Relaxed structures from a DFT study of P on Mo's site in MoS2 (P63/mmc)

They can include metastable forms and reference structures, such as a clean host or a free molecule. Learned potentials proposed many of the starting structures, and made any amorphous part.

A periodic cell (Mo17PS36, charge -1), relaxed in DD-RSH-CAM:
54
Lattice="9.5196 0 0 4.7598 8.2442 0 0 0 12.4361" pbc="T T T"
S 7.761 0.756 1.361
S 4.708 0.848 1.516
S 11.071 6.309 1.522
S 3.174 3.606 1.578
S 6.369 3.639 1.563
S 4.803 6.347 1.562
S 7.949 6.364 1.577
S 1.47 0.843 1.725
S 9.452 3.512 1.725
Mo 6.302 1.764 3
Mo 12.671 7.231 2.998
Mo 3.209 1.776 3.126
Mo 4.772 4.522 3.099
Mo 11.127 4.545 3.127
Mo 7.924 4.57 3.14
Mo 6.382 7.231 3.14
Mo 9.528 7.274 3.088
P 10.028 2.068 3.308
S 8.128 0.965 4.24
S 4.814 0.863 4.63
S 6.355 3.571 4.603
S 4.732 6.371 4.604
S 11.144 6.399 4.624
S 1.643 0.803 4.702
S 3.203 3.621 4.654
S 9.502 3.681 4.704
S 7.983 6.383 4.667
S 3.169 1.829 7.787
S 6.343 1.825 7.785
S 9.509 1.827 7.786
S 4.754 4.577 7.784
S 7.926 4.576 7.783
S 11.101 4.579 7.786
S 6.338 7.327 7.784
S 9.517 7.328 7.786
S 12.685 7.33 7.783
Mo 1.582 0.917 9.318
Mo 4.758 0.917 9.322
Mo 7.929 0.916 9.326
Mo 3.17 3.664 9.32
Mo 6.344 3.663 9.317
Mo 9.517 3.664 9.318
Mo 4.755 6.413 9.316
Mo 7.931 6.413 9.316
Mo 11.105 6.413 9.321
S 3.163 1.829 10.855
S 6.34 1.831 10.858
S 9.514 1.83 10.856
S 4.754 4.577 10.852
S 7.927 4.578 10.851
S 11.099 4.574 10.855
S 6.34 7.327 10.852
S 9.512 7.324 10.854
S 12.689 7.323 10.857

A periodic cell (Mo17PS36, charge -2, net moment 1 μB), relaxed in DD-RSH-CAM:
54
Lattice="9.5196 0 0 4.7598 8.2442 0 0 0 12.4361" pbc="T T T"
S 4.767 0.915 1.55
S 1.61 0.871 1.576
S 7.923 0.909 1.632
S 3.182 3.671 1.573
S 6.364 3.657 1.596
S 9.493 3.711 1.579
S 4.763 6.426 1.597
S 7.966 6.436 1.562
S 11.107 6.423 1.558
Mo 3.207 1.822 3.105
Mo 6.305 1.812 3.117
P 9.968 2.092 3.084
Mo 4.767 4.581 3.109
Mo 7.931 4.638 3.104
Mo 11.111 4.611 3.106
Mo 6.392 7.295 3.106
Mo 9.53 7.338 3.11
Mo 12.659 7.301 3.121
S 1.597 0.877 4.617
S 7.892 0.886 4.641
S 3.178 3.669 4.64
S 6.366 3.665 4.624
S 9.489 3.693 4.617
S 4.768 6.424 4.626
S 4.758 0.912 4.671
S 7.965 6.433 4.651
S 11.1 6.411 4.665
S 3.179 1.834 7.79
S 6.355 1.832 7.784
S 9.523 1.835 7.787
S 4.767 4.585 7.789
S 7.939 4.582 7.791
S 11.11 4.582 7.79
S 6.349 7.332 7.791
S 9.525 7.333 7.79
S 12.698 7.338 7.783
Mo 1.593 0.923 9.325
Mo 4.773 0.924 9.328
Mo 7.941 0.922 9.325
Mo 3.182 3.67 9.326
Mo 6.356 3.663 9.324
Mo 9.527 3.668 9.328
Mo 4.763 6.423 9.328
Mo 7.941 6.42 9.326
Mo 11.118 6.422 9.323
S 3.178 1.835 10.863
S 6.357 1.831 10.868
S 9.523 1.833 10.865
S 4.768 4.584 10.863
S 7.936 4.581 10.86
S 11.112 4.584 10.86
S 6.35 7.334 10.861
S 9.527 7.331 10.861
S 12.696 7.336 10.867

A periodic cell (Mo17PS36, charge -3), relaxed in DD-RSH-CAM:
54
Lattice="9.5196 0 0 4.7598 8.2442 0 0 0 12.4361" pbc="T T T"
S 1.621 0.875 1.568
S 4.763 0.916 1.553
S 7.88 0.885 1.571
S 3.181 3.67 1.575
S 6.363 3.656 1.594
S 9.502 3.713 1.572
S 4.764 6.427 1.595
S 7.959 6.433 1.57
S 11.106 6.421 1.561
Mo 3.207 1.821 3.109
Mo 6.311 1.815 3.108
P 9.975 2.098 3.102
Mo 4.766 4.58 3.109
Mo 7.933 4.627 3.106
Mo 11.109 4.611 3.108
Mo 6.384 7.302 3.111
Mo 9.532 7.338 3.108
Mo 12.665 7.304 3.111
S 1.621 0.876 4.648
S 7.88 0.88 4.649
S 3.18 3.67 4.642
S 6.366 3.659 4.622
S 9.5 3.718 4.646
S 4.762 6.426 4.624
S 7.961 6.429 4.646
S 4.766 0.914 4.664
S 11.105 6.416 4.657
S 3.178 1.831 7.797
S 6.354 1.83 7.79
S 9.517 1.834 7.782
S 4.766 4.587 7.792
S 7.941 4.582 7.797
S 11.111 4.582 7.794
S 6.349 7.335 7.796
S 9.524 7.336 7.796
S 12.7 7.34 7.787
Mo 1.581 0.928 9.323
Mo 4.776 0.927 9.336
Mo 7.942 0.92 9.326
Mo 3.18 3.667 9.325
Mo 6.361 3.658 9.319
Mo 9.529 3.655 9.329
Mo 4.762 6.432 9.334
Mo 7.945 6.423 9.325
Mo 11.122 6.427 9.318
S 3.174 1.836 10.861
S 6.361 1.831 10.866
S 9.52 1.829 10.87
S 4.769 4.582 10.861
S 7.939 4.581 10.855
S 11.11 4.585 10.854
S 6.351 7.335 10.855
S 9.527 7.33 10.858
S 12.696 7.336 10.863
